Relaxed structures from a DFT study of Sn on Al's site in AlP (F-43m)

They can include metastable forms and reference structures, such as a clean host or a free molecule. Learned potentials proposed many of the starting structures, and made any amorphous part.

A periodic cell (Al26P27Sn, charge +1), relaxed in r2SCAN:
54
Lattice="-8.2175 0 8.2175 0 8.2175 8.2175 -8.2175 8.2175 0" pbc="T T T"
Al -2.777 2.775 0.021
Al -5.454 5.452 0.033
Al -5.473 2.731 2.745
Al -2.74 5.465 2.742
Al -2.761 0.02 2.765
Al -0.02 2.772 2.775
Al -8.181 5.449 2.766
Al -5.443 8.18 2.776
P -4.106 4.102 4.11
P -6.845 6.847 4.124
P -9.582 9.585 4.115
Al -8.194 2.776 5.439
Al -2.777 8.182 5.441
Al -5.453 0.017 5.454
Al -10.953 5.49 5.484
Al -5.473 5.463 5.479
Al -0.03 5.453 5.456
Al -8.216 8.216 5.489
Al -10.959 10.949 5.478
Al -5.487 10.953 5.487
P -4.119 6.848 6.849
P -9.585 6.851 6.85
P -6.847 9.588 6.849
P -9.586 12.315 6.848
P -6.852 4.113 6.854
P -12.323 9.584 6.854
Sn -8.223 0.04 8.213
Al -5.442 2.773 8.199
Al -8.217 5.487 8.219
Al -2.76 5.451 8.189
Al -10.947 8.216 8.218
Al -5.486 8.217 8.218
Al -8.216 10.946 8.219
P -9.583 4.113 9.583
P -12.314 6.848 9.589
P -6.848 6.852 9.585
P -9.586 9.587 9.586
P -4.112 9.584 9.584
P -12.32 12.339 9.601
P -6.845 12.313 9.589
P -14.973 9.665 9.68
P -9.643 14.996 9.651
Al -8.218 8.216 10.947
Al -10.948 10.953 10.947
Al -5.483 5.488 10.953
P -9.587 6.849 12.315
P -12.327 9.608 12.325
P -6.852 9.582 12.322
P -15.054 12.337 12.333
P -9.603 12.34 12.319
P -12.325 15.061 12.324
P -9.682 9.676 14.964
P -15.005 14.999 15.008
P -12.334 12.338 15.052

A periodic cell (Al26P27Sn, charge -1), relaxed in r2SCAN:
54
Lattice="-8.2175 0 8.2175 0 8.2175 8.2175 -8.2175 8.2175 0" pbc="T T T"
Al -2.672 2.68 0.01
Sn -7.84 7.857 0.375
P -4.135 4.155 4.082
P -6.882 6.895 4.083
P -9.617 9.623 4.099
Al -8.208 2.681 5.545
Al -2.753 2.785 5.463
Al -5.511 5.524 5.451
Al -8.237 8.25 5.471
P -6.848 4.142 6.837
P -9.593 6.872 6.843
P -4.127 6.863 6.841
P -12.333 9.625 6.818
P -6.858 9.608 6.849
P -9.599 12.377 6.838
Al -5.447 2.809 8.2
Al -8.217 5.498 8.217
Al -2.798 5.473 8.222
Al -5.487 8.229 8.221
Al -10.964 8.252 8.198
Al -8.23 10.987 8.205
P -9.596 4.141 9.588
P -12.351 6.894 9.552
P -6.84 6.853 9.598
P -9.587 9.61 9.579
P -4.137 9.621 9.586
P -12.309 12.319 9.6
P -6.882 12.394 9.552
P -14.916 9.843 9.731
P -9.843 14.964 9.753
Al -10.984 5.523 10.925
Al -8.214 8.231 10.95
Al -5.516 11.012 10.918
Al -8.233 2.805 10.986
Al -2.824 8.249 10.995
Al -13.681 8.257 10.971
Al -10.945 10.958 10.986
Al -13.691 13.681 10.966
Al -8.261 13.706 10.97
P -9.593 6.862 12.308
P -6.848 9.624 12.298
P -15.055 12.314 12.348
P -12.327 15.054 12.326
P -12.272 9.576 12.381
P -9.565 12.289 12.382
Al -8.214 5.473 13.639
Al -5.439 8.253 13.611
Al -13.667 10.955 13.71
Al -10.953 13.68 13.699
Al -10.887 8.221 13.766
P -14.898 14.967 14.807
P -12.269 12.287 15.088
P -9.452 9.468 15.2
Al -13.682 13.705 16.39

A periodic cell (Al26P27Sn, atomic moments summing to 0.3 μB), relaxed in r2SCAN:
54
Lattice="-8.2175 0 8.2175 0 8.2175 8.2175 -8.2175 8.2175 0" pbc="T T T"
Al -2.755 2.75 0.021
Al -5.486 2.754 2.73
Al -2.743 5.48 2.736
Al -2.788 0.018 2.783
Al -0.021 2.758 2.761
Al -8.219 5.461 2.765
Al -5.462 8.203 2.756
P -4.109 4.116 4.108
P -6.853 6.855 4.107
P -9.596 9.597 4.117
Al -5.436 0.019 5.429
Al -8.194 2.749 5.463
Al -5.479 5.48 5.476
Al -8.224 8.218 5.481
Al -2.753 8.199 5.464
Al -5.483 10.946 5.486
Al -10.95 10.969 5.485
P -6.846 4.12 6.846
P -9.59 6.846 6.845
P -12.319 9.597 6.839
P -4.11 6.852 6.85
P -6.852 9.587 6.854
P -9.583 12.352 6.853
Al -5.456 2.759 8.196
Al -13.672 5.462 8.214
Al -8.215 5.483 8.219
Al -2.77 5.459 8.22
Al -10.954 8.219 8.21
Al -5.48 8.217 8.226
Al -8.217 10.963 8.219
Sn -8.194 16.368 8.242
P -9.589 4.12 9.588
P -6.843 6.846 9.592
P -12.329 6.856 9.58
P -9.582 9.587 9.583
P -4.118 9.599 9.593
P -12.326 12.318 9.592
P -6.853 12.354 9.581
P -14.989 9.684 9.661
P -9.726 14.996 9.717
Al -8.209 8.217 10.954
Al -10.95 10.948 10.953
Al -13.694 13.687 10.961
P -9.586 6.853 12.323
P -12.324 9.591 12.328
P -6.841 9.6 12.314
P -15.062 12.317 12.328
P -9.588 12.316 12.332
P -12.327 15.055 12.325
Al -8.217 5.46 13.665
Al -10.958 13.689 13.693
P -14.938 14.999 14.926
P -9.641 9.651 15.011
P -12.322 12.318 15.062

A periodic cell (Al63P64Sn, charge +1), relaxed in r2SCAN:
128
Lattice="-10.9567 0 10.9567 0 10.9567 10.9567 -10.9567 10.9567 0" pbc="T T T"
Al -2.776 2.777 0.022
Al -5.478 5.478 0.007
Al -8.181 8.181 0.024
Al -5.485 2.744 2.744
Al -8.213 5.471 2.745
Al -2.746 5.483 2.746
Al -5.473 8.21 2.746
Al -2.772 0.023 2.772
Al -0.023 2.776 2.776
Al -10.931 8.18 2.777
Al -8.177 10.931 2.78
P -4.109 4.106 4.11
P -6.846 6.844 4.11
P -9.587 9.588 4.119
P -12.324 12.326 4.116
Al -5.478 0.008 5.478
Al -8.214 2.743 5.473
Al -2.743 2.743 5.485
Al -10.949 5.478 5.479
Al -5.478 5.473 5.479
Al -0.008 5.478 5.478
Al -13.695 8.221 5.484
Al -8.21 8.21 5.484
Al -2.747 8.21 5.473
Al -5.478 10.95 5.479
Al -10.956 10.957 5.494
Al -8.217 13.698 5.488
P -6.847 4.106 6.848
P -9.586 6.85 6.849
P -4.109 6.844 6.847
P -6.849 9.587 6.849
P -12.327 9.587 6.852
P -15.064 12.327 6.851
P -9.585 12.329 6.851
P -12.325 15.064 6.85
Al -8.184 0.022 8.184
Al -5.472 2.742 8.215
Al -10.934 2.778 8.179
Al -13.697 5.489 8.216
Al -8.211 5.482 8.211
Al -2.744 5.47 8.213
Al -16.43 8.22 8.218
Al -10.954 8.219 8.22
Al -5.484 8.209 8.21
Al -0.025 8.182 8.181
Al -2.78 10.931 8.177
Al -13.694 10.958 8.221
Al -8.219 10.954 8.22
Al -10.958 13.693 8.221
Al -5.488 13.698 8.216
Al -8.22 16.431 8.219
P -9.588 4.118 9.588
P -6.849 6.85 9.586
P -12.328 6.852 9.586
P -15.062 9.586 9.587
P -9.587 9.588 9.587
P -4.119 9.588 9.587
P -17.799 12.325 9.59
P -12.325 12.326 9.588
P -6.851 12.329 9.585
P -15.064 15.064 9.589
P -9.585 15.064 9.586
P -12.325 17.798 9.589
Al -8.181 2.777 10.935
Al -5.479 5.479 10.95
Al -2.775 8.182 10.932
Sn -10.96 0.01 10.956
Al -10.957 5.493 10.957
Al -13.694 8.219 10.96
Al -8.219 8.219 10.954
Al -16.42 10.957 10.957
Al -10.957 10.956 10.957
Al -5.493 10.957 10.956
Al -13.693 13.693 10.956
Al -8.22 13.693 10.958
Al -10.957 16.419 10.957
P -12.326 4.118 12.325
P -15.065 6.85 12.328
P -9.586 6.853 12.327
P -17.796 9.589 12.326
P -12.327 9.588 12.326
P -6.851 9.587 12.326
P -15.063 12.328 12.329
P -9.588 12.326 12.325
P -4.116 12.326 12.325
P -17.796 15.077 12.334
P -12.328 15.063 12.328
P -6.85 15.065 12.325
P -15.074 17.799 12.331
P -9.588 17.797 12.325
P -20.465 12.4 12.405
P -12.394 20.469 12.397
Al -8.218 5.488 13.697
Al -10.96 8.219 13.694
Al -5.484 8.221 13.695
Al -13.695 10.954 13.694
Al -8.22 10.958 13.693
Al -16.426 13.698 13.696
Al -10.955 13.693 13.693
Al -13.695 16.431 13.694
P -12.328 6.85 15.065
P -15.065 9.587 15.065
P -9.587 9.587 15.061
P -17.795 12.337 15.076
P -12.329 12.328 15.062
P -6.85 12.327 15.064
P -20.538 15.075 15.074
P -15.067 15.072 15.065
P -9.588 15.064 15.063
P -17.805 17.81 15.065
P -12.332 17.797 15.075
P -15.072 20.543 15.072
Al -8.219 8.22 16.429
Al -10.957 10.957 16.419
Al -13.697 13.698 16.425
Al -16.436 16.441 16.434
P -12.326 9.589 17.795
P -15.075 12.337 17.794
P -9.589 12.325 17.797
P -17.805 15.072 17.804
P -12.335 15.077 17.795
P -20.54 17.798 17.796
P -15.067 17.81 17.803
P -17.798 20.542 17.797
P -12.407 12.404 20.461
P -15.074 15.075 20.536
P -17.796 17.797 20.538
P -20.476 20.472 20.476

A periodic cell (Al63P64Sn, atomic moments summing to 0.2 μB), relaxed in r2SCAN:
128
Lattice="-10.9567 0 10.9567 0 10.9567 10.9567 -10.9567 10.9567 0" pbc="T T T"
Al -2.761 2.758 0.023
Al -5.474 5.473 0.002
Sn -10.922 10.901 0.035
Al -5.486 2.749 2.745
Al -8.22 5.487 2.737
Al -2.745 5.486 2.741
Al -2.8 0.021 2.788
Al -0.02 2.777 2.77
Al -10.957 8.19 2.773
Al -8.192 10.944 2.765
P -4.111 4.119 4.109
P -6.85 6.857 4.106
P -9.596 9.594 4.108
P -12.335 12.334 4.114
Al -8.211 2.75 5.47
Al -2.749 2.749 5.487
Al -10.954 5.473 5.482
Al -5.478 5.486 5.478
Al -13.701 8.216 5.486
Al -8.221 8.219 5.479
Al -2.743 8.216 5.471
Al -5.475 10.95 5.482
Al -16.43 10.958 5.483
Al -10.963 10.962 5.485
Al -8.221 13.692 5.487
Al -10.956 16.429 5.481
P -6.847 4.118 6.845
P -9.59 6.852 6.846
P -4.109 6.856 6.847
P -12.329 9.59 6.848
P -6.854 9.59 6.849
P -15.066 12.333 6.847
P -12.329 15.072 6.849
P -9.592 12.328 6.852
Al -8.17 0.022 8.158
Al -5.469 2.75 8.208
Al -10.932 2.759 8.195
Al -8.215 5.486 8.213
Al -2.744 5.481 8.213
Al -16.427 8.216 8.212
Al -10.958 8.22 8.217
Al -5.484 8.215 8.214
Al -2.761 10.934 8.196
Al -13.699 10.96 8.214
Al -8.223 10.957 8.221
Al -10.96 13.7 8.218
Al -5.48 13.69 8.22
Al -8.219 16.424 8.216
P -9.587 4.12 9.585
P -12.328 6.848 9.585
P -6.847 6.848 9.591
P -15.065 9.59 9.584
P -9.588 9.586 9.589
P -4.119 9.589 9.588
P -17.799 12.334 9.578
P -12.326 12.328 9.587
P -6.853 12.328 9.591
P -15.063 15.072 9.584
P -9.591 15.068 9.59
P -12.328 17.816 9.585
Al -8.186 2.778 10.935
Al -2.79 8.184 10.95
Al -16.428 10.962 10.949
Al -10.955 5.486 10.958
Al -19.141 8.19 10.956
Al -13.697 8.22 10.955
Al -8.219 8.217 10.961
Al -10.956 10.957 10.957
Al -5.486 10.957 10.963
Al -13.696 13.7 10.953
Al -8.222 13.699 10.96
Al -16.432 16.429 10.957
Al -10.959 16.439 10.954
P -12.328 4.119 12.326
P -9.585 6.846 12.328
P -15.067 6.852 12.323
P -17.806 9.594 12.317
P -12.325 9.586 12.326
P -6.848 9.588 12.329
P -15.062 12.329 12.321
P -9.586 12.326 12.327
P -4.123 12.334 12.33
P -17.794 15.072 12.332
P -12.324 15.068 12.322
P -6.853 15.073 12.327
P -15.077 17.788 12.334
P -9.593 17.818 12.32
P -20.461 12.433 12.407
P -12.462 20.462 12.439
Al -8.218 5.476 13.696
Al -16.434 8.22 13.692
Al -10.952 8.217 13.695
Al -13.693 10.957 13.69
Al -8.216 10.958 13.698
Al -16.427 13.693 13.693
Al -10.953 13.699 13.692
Al -13.697 16.425 13.695
Al -16.435 19.173 13.698
P -12.323 6.848 15.066
P -15.065 9.591 15.06
P -9.585 9.588 15.065
P -17.795 12.329 15.075
P -12.323 12.328 15.061
P -6.845 12.33 15.067
P -20.538 15.072 15.076
P -15.063 15.061 15.066
P -9.587 15.073 15.06
P -17.802 17.802 15.068
P -12.334 17.791 15.078
P -15.083 20.539 15.086
Al -8.216 8.217 16.435
Al -10.95 10.957 16.427
Al -13.694 13.691 16.433
Al -16.434 16.427 16.436
P -12.325 9.59 17.794
P -15.067 12.326 17.803
P -9.583 12.334 17.789
P -17.805 15.06 17.807
P -12.329 15.065 17.803
P -20.537 17.789 17.794
P -15.067 17.799 17.803
P -17.784 20.539 17.787
Al -10.964 8.186 19.125
Al -13.697 16.433 19.174
P -20.432 20.465 20.41
P -12.375 12.379 20.493
P -15.067 15.064 20.541
P -17.792 17.791 20.536

A periodic cell (Al26P27Sn, charge +1), relaxed in HSE06:
54
Lattice="-8.2175 0 8.2175 0 8.2175 8.2175 -8.2175 8.2175 0" pbc="T T T"
Al -2.773 2.772 0.019
Al -5.457 5.454 0.029
Al -5.472 2.731 2.741
Al -2.739 5.466 2.742
Al -2.76 0.016 2.763
Al -0.019 2.769 2.774
Al -8.188 5.455 2.761
Al -5.447 8.186 2.771
P -4.108 4.104 4.111
P -6.844 6.846 4.117
P -9.583 9.583 4.113
Al -8.198 2.768 5.447
Al -2.772 8.188 5.444
Al -5.457 0.019 5.458
Al -10.952 5.488 5.481
Al -5.474 5.468 5.481
Al -0.027 5.452 5.457
Al -8.214 8.214 5.486
Al -10.957 10.951 5.477
Al -5.487 10.955 5.486
P -4.111 6.849 6.848
P -9.586 6.852 6.85
P -6.848 9.588 6.85
P -9.588 12.321 6.85
P -6.85 4.109 6.851
P -12.322 9.586 6.851
Sn -8.218 0.029 8.214
Al -5.447 2.766 8.2
Al -8.217 5.484 8.217
Al -2.759 5.454 8.195
Al -10.95 8.215 8.221
Al -5.483 8.214 8.217
Al -8.216 10.949 8.219
P -9.583 4.11 9.584
P -12.319 6.846 9.59
P -6.85 6.852 9.586
P -9.586 9.589 9.587
P -4.107 9.584 9.582
P -12.323 12.335 9.594
P -6.846 12.319 9.59
P -9.635 15.01 9.64
P -14.989 9.657 9.668
Al -10.949 10.955 10.949
Al -5.48 5.489 10.953
Al -8.219 8.216 10.951
P -9.588 6.847 12.32
P -12.329 9.605 12.324
P -6.851 9.588 12.323
P -15.056 12.338 12.33
P -9.594 12.336 12.32
P -12.328 15.068 12.329
P -9.67 9.66 14.985
P -15.012 15.005 15.012
P -12.333 12.339 15.056

A periodic cell (Al26P27Sn, net moment 1 μB), relaxed in HSE06:
54
Lattice="-8.2175 0 8.2175 0 8.2175 8.2175 -8.2175 8.2175 0" pbc="T T T"
Al -2.755 2.75 0.021
Al -5.486 2.754 2.73
Al -2.743 5.48 2.736
Al -2.788 0.018 2.783
Al -0.021 2.758 2.761
Al -8.219 5.461 2.765
Al -5.462 8.203 2.756
P -4.109 4.116 4.108
P -6.853 6.855 4.107
P -9.596 9.597 4.117
Al -5.436 0.019 5.429
Al -8.194 2.749 5.463
Al -5.479 5.48 5.476
Al -8.224 8.218 5.481
Al -2.753 8.199 5.464
Al -5.483 10.946 5.486
Al -10.95 10.969 5.485
P -6.846 4.12 6.846
P -9.59 6.846 6.845
P -12.319 9.597 6.839
P -4.11 6.852 6.85
P -6.852 9.587 6.854
P -9.583 12.352 6.853
Al -5.456 2.759 8.196
Al -13.672 5.462 8.214
Al -8.215 5.483 8.219
Al -2.77 5.459 8.22
Al -10.954 8.219 8.21
Al -5.48 8.217 8.226
Al -8.217 10.963 8.219
Sn -8.194 16.368 8.242
P -9.589 4.12 9.588
P -6.843 6.846 9.592
P -12.329 6.856 9.58
P -9.582 9.587 9.583
P -4.118 9.599 9.593
P -12.326 12.318 9.592
P -6.853 12.354 9.581
P -14.989 9.684 9.661
P -9.726 14.996 9.717
Al -8.209 8.217 10.954
Al -10.95 10.948 10.953
Al -13.694 13.687 10.961
P -9.586 6.853 12.323
P -12.324 9.591 12.328
P -6.841 9.6 12.314
P -15.062 12.317 12.328
P -9.588 12.316 12.332
P -12.327 15.055 12.325
Al -8.217 5.46 13.665
Al -10.958 13.689 13.693
P -14.938 14.999 14.926
P -9.641 9.651 15.011
P -12.322 12.318 15.062

A periodic cell (Al26P27Sn, net moment 1 μB), relaxed in HSE06:
54
Lattice="-8.2175 0 8.2175 0 8.2175 8.2175 -8.2175 8.2175 0" pbc="T T T"
Al -2.738 2.733 0.019
Sn -8.142 8.119 0.075
Al -2.791 0.016 2.774
Al -0.02 2.762 2.759
Al -5.457 8.207 2.76
P -4.115 4.124 4.104
P -6.863 6.862 4.102
P -9.602 9.599 4.111
Al -5.446 0.019 5.427
Al -8.196 2.73 5.481
Al -2.736 2.76 5.481
Al -5.488 5.488 5.47
Al -8.229 8.226 5.48
Al -2.74 8.195 5.477
Al -5.476 10.948 5.485
P -6.848 4.121 6.845
P -9.592 6.851 6.844
P -12.323 9.599 6.832
P -6.853 9.592 6.85
P -4.118 6.852 6.85
P -9.584 12.359 6.851
Al -5.458 2.762 8.197
Al -8.217 5.485 8.217
Al -2.78 5.459 8.221
Al -10.954 8.228 8.206
Al -5.486 8.22 8.224
Al -8.222 10.965 8.213
P -9.589 4.12 9.586
P -6.845 6.846 9.591
P -12.332 6.863 9.571
P -9.585 9.593 9.584
P -4.124 9.601 9.591
P -12.329 12.315 9.592
P -6.866 12.363 9.57
P -14.976 9.698 9.674
P -9.735 14.991 9.711
Al -10.967 5.487 10.945
Al -5.493 10.985 10.938
Al -8.21 8.221 10.951
Al -10.952 10.95 10.96
Al -13.695 13.689 10.96
Al -8.23 13.679 10.983
P -9.587 6.851 12.315
P -12.312 9.584 12.34
P -6.842 9.605 12.308
P -15.061 12.314 12.327
P -9.585 12.305 12.347
P -12.329 15.06 12.325
Al -8.215 5.461 13.657
Al -10.958 13.69 13.692
P -14.942 14.993 14.92
P -9.605 9.601 15.049
P -12.306 12.307 15.066
Al -13.67 13.679 16.423

A periodic cell (Al26P27Sn, charge -1), relaxed in HSE06:
54
Lattice="-8.2175 0 8.2175 0 8.2175 8.2175 -8.2175 8.2175 0" pbc="T T T"
Sn -7.82 7.835 0.394
P -4.131 4.149 4.085
P -6.886 6.899 4.081
P -9.614 9.618 4.099
Al -5.509 5.526 5.447
Al -2.748 2.78 5.467
Al -8.238 8.249 5.479
Al -8.232 2.668 5.563
P -6.854 4.141 6.823
P -9.593 6.859 6.841
P -4.124 6.872 6.832
P -12.331 9.62 6.821
P -6.849 9.607 6.849
P -9.596 12.375 6.842
Al -5.451 2.814 8.191
Al -8.218 5.487 8.218
Al -2.802 5.476 8.218
Al -10.955 8.248 8.197
Al -5.48 8.23 8.224
Al -8.229 10.979 8.206
P -12.353 6.898 9.549
P -6.885 12.394 9.548
P -9.611 4.138 9.582
P -6.843 6.852 9.592
P -9.588 9.608 9.587
P -4.131 9.64 9.575
P -12.308 12.316 9.598
P -14.923 9.848 9.724
P -9.849 14.974 9.75
Al -10.986 5.526 10.927
Al -5.518 11.013 10.918
Al -8.24 2.811 10.984
Al -8.212 8.23 10.954
Al -13.687 8.261 10.966
Al -2.835 8.258 10.993
Al -10.943 10.961 10.993
Al -13.693 13.681 10.963
Al -8.264 13.712 10.962
P -9.603 6.872 12.313
P -6.861 9.639 12.304
P -12.329 15.054 12.325
P -12.274 9.571 12.378
P -15.055 12.313 12.35
P -9.554 12.291 12.384
Al -8.218 5.477 13.636
Al -5.441 8.262 13.602
Al -13.659 10.957 13.712
Al -10.957 13.672 13.696
Al -10.876 8.243 13.778
P -14.9 14.977 14.802
P -12.269 12.29 15.099
P -9.415 9.424 15.236
Al -10.872 10.884 16.419
Al -13.689 13.712 16.387

A periodic cell (Al26P27Sn, charge +1), relaxed in DD-RSH-CAM:
54
Lattice="-8.2175 0 8.2175 0 8.2175 8.2175 -8.2175 8.2175 0" pbc="T T T"
Al -2.773 2.773 0.019
Al -5.457 5.453 0.03
Al -5.472 2.731 2.741
Al -2.739 5.465 2.742
Al -2.761 0.016 2.764
Al -0.02 2.769 2.775
Al -8.188 5.455 2.761
Al -5.446 8.185 2.771
P -4.109 4.104 4.111
P -6.844 6.846 4.117
P -9.583 9.584 4.113
Al -8.198 2.768 5.446
Al -2.772 8.188 5.443
Al -5.457 0.019 5.457
Al -10.951 5.488 5.481
Al -5.474 5.468 5.481
Al -0.027 5.451 5.456
Al -8.214 8.214 5.486
Al -10.957 10.951 5.477
Al -5.487 10.955 5.486
P -4.111 6.849 6.848
P -9.586 6.852 6.85
P -6.848 9.588 6.85
P -9.588 12.32 6.85
P -6.85 4.11 6.851
P -12.322 9.586 6.851
Sn -8.218 0.029 8.214
Al -5.446 2.766 8.199
Al -8.217 5.483 8.217
Al -2.76 5.454 8.194
Al -10.95 8.215 8.221
Al -5.483 8.214 8.217
Al -8.216 10.949 8.219
P -9.583 4.111 9.584
P -12.319 6.846 9.59
P -6.85 6.852 9.586
P -9.586 9.589 9.586
P -4.108 9.584 9.582
P -12.323 12.335 9.594
P -6.846 12.319 9.591
P -9.638 15.007 9.643
P -14.986 9.66 9.671
Al -10.949 10.954 10.949
Al -5.48 5.489 10.953
Al -8.219 8.216 10.951
P -9.588 6.847 12.32
P -12.329 9.606 12.324
P -6.85 9.588 12.323
P -15.056 12.338 12.33
P -9.594 12.337 12.32
P -12.328 15.068 12.329
P -9.673 9.664 14.982
P -15.01 15.002 15.009
P -12.333 12.34 15.055

A periodic cell (Al26P27Sn, net moment 1 μB), relaxed in DD-RSH-CAM:
54
Lattice="-8.2175 0 8.2175 0 8.2175 8.2175 -8.2175 8.2175 0" pbc="T T T"
Al -2.751 2.745 0.023
Sn -8.181 8.152 0.035
Al -2.785 0.017 2.777
Al -0.025 2.759 2.76
Al -8.217 5.458 2.767
Al -5.458 8.195 2.759
P -4.11 4.118 4.107
P -6.859 6.859 4.111
P -9.597 9.595 4.117
Al -5.442 0.019 5.433
Al -8.191 2.745 5.467
Al -2.731 2.755 5.485
Al -5.481 5.482 5.473
Al -8.226 8.222 5.486
Al -2.755 8.193 5.463
Al -5.482 10.947 5.485
P -6.848 4.123 6.846
P -9.59 6.847 6.846
P -12.318 9.597 6.837
P -4.117 6.855 6.853
P -6.85 9.589 6.852
P -9.58 12.352 6.857
Al -5.459 2.758 8.193
Al -13.67 5.46 8.215
Al -8.215 5.485 8.219
Al -2.775 5.457 8.219
Al -10.949 8.223 8.208
Al -5.485 8.22 8.228
Al -8.217 10.958 8.217
P -9.589 4.122 9.586
P -6.844 6.846 9.591
P -12.323 6.858 9.574
P -9.584 9.59 9.584
P -4.121 9.599 9.593
P -12.33 12.315 9.593
P -6.86 12.354 9.573
P -14.985 9.681 9.668
P -9.715 14.997 9.706
Al -8.207 8.22 10.95
Al -5.489 10.976 10.946
Al -10.962 5.482 10.954
Al -10.951 10.947 10.954
Al -13.695 13.691 10.959
P -9.582 6.855 12.317
P -12.323 9.591 12.33
P -6.842 9.6 12.312
P -15.06 12.315 12.324
P -9.59 12.314 12.337
P -12.328 15.06 12.325
Al -8.219 5.456 13.66
Al -10.958 13.692 13.694
P -14.95 14.999 14.935
P -9.636 9.636 15.015
P -12.316 12.315 15.062

A periodic cell (Al26P27Sn, charge -1), relaxed in DD-RSH-CAM:
54
Lattice="-8.2175 0 8.2175 0 8.2175 8.2175 -8.2175 8.2175 0" pbc="T T T"
Sn -7.824 7.839 0.391
P -4.132 4.149 4.085
P -6.887 6.899 4.083
P -9.613 9.617 4.099
Al -5.509 5.525 5.447
Al -2.748 2.779 5.466
Al -8.238 8.249 5.48
Al -8.232 2.67 5.562
P -6.854 4.141 6.823
P -9.593 6.858 6.841
P -4.124 6.872 6.832
P -12.331 9.62 6.821
P -6.849 9.607 6.848
P -9.595 12.375 6.842
Al -5.451 2.813 8.191
Al -8.218 5.487 8.218
Al -2.802 5.476 8.217
Al -10.954 8.248 8.197
Al -5.481 8.23 8.224
Al -8.229 10.977 8.207
P -12.351 6.899 9.548
P -6.885 12.392 9.548
P -9.611 4.138 9.582
P -6.843 6.852 9.592
P -9.589 9.608 9.588
P -4.131 9.64 9.574
P -12.308 12.316 9.597
P -14.923 9.844 9.724
P -9.843 14.976 9.748
Al -10.986 5.525 10.927
Al -5.518 11.012 10.917
Al -8.241 2.811 10.984
Al -8.211 8.23 10.954
Al -13.687 8.256 10.966
Al -2.834 8.258 10.992
Al -10.943 10.961 10.994
Al -13.694 13.68 10.963
Al -8.259 13.711 10.962
P -9.603 6.873 12.313
P -6.862 9.64 12.304
P -12.329 15.055 12.325
P -12.276 9.571 12.375
P -15.056 12.313 12.351
P -9.553 12.293 12.382
Al -8.219 5.477 13.637
Al -5.442 8.262 13.603
Al -13.658 10.957 13.712
Al -10.957 13.672 13.696
Al -10.878 8.243 13.776
P -14.903 14.979 14.808
P -12.271 12.291 15.099
P -9.418 9.427 15.233
Al -10.874 10.885 16.419
Al -13.689 13.711 16.392

A periodic cell (Al26P27Sn, net moment 1 μB), relaxed in DD-RSH-CAM:
54
Lattice="-8.2175 0 8.2175 0 8.2175 8.2175 -8.2175 8.2175 0" pbc="T T T"
Al -2.739 2.734 0.021
Sn -8.142 8.126 0.074
Al -2.789 0.016 2.772
Al -0.02 2.761 2.76
Al -8.226 5.46 2.766
Al -5.456 8.203 2.761
P -4.115 4.124 4.103
P -6.864 6.862 4.104
P -9.602 9.599 4.111
Al -5.448 0.019 5.429
Al -8.195 2.731 5.48
Al -2.736 2.759 5.481
Al -5.488 5.487 5.47
Al -8.229 8.227 5.481
Al -2.742 8.193 5.475
Al -5.476 10.947 5.485
P -6.848 4.121 6.845
P -9.592 6.851 6.844
P -12.323 9.599 6.832
P -6.853 9.592 6.85
P -4.119 6.853 6.851
P -9.584 12.358 6.851
Al -5.458 2.762 8.196
Al -13.67 5.46 8.209
Al -8.217 5.486 8.217
Al -2.779 5.459 8.22
Al -10.953 8.228 8.206
Al -5.486 8.22 8.225
Al -8.222 10.964 8.214
P -9.589 4.121 9.586
P -6.845 6.847 9.591
P -12.331 6.863 9.57
P -9.585 9.593 9.584
P -4.123 9.601 9.59
P -12.328 12.315 9.592
P -6.866 12.361 9.57
P -14.974 9.696 9.676
P -9.726 14.993 9.705
Al -10.967 5.486 10.945
Al -5.493 10.984 10.939
Al -8.21 8.221 10.95
Al -10.951 10.949 10.959
Al -13.695 13.689 10.96
P -9.586 6.851 12.314
P -12.313 9.585 12.339
P -6.842 9.604 12.308
P -15.061 12.314 12.327
P -9.585 12.306 12.347
P -12.329 15.062 12.325
Al -8.217 5.46 13.657
Al -10.958 13.69 13.692
P -14.948 14.995 14.928
P -9.609 9.603 15.045
P -12.307 12.309 15.065
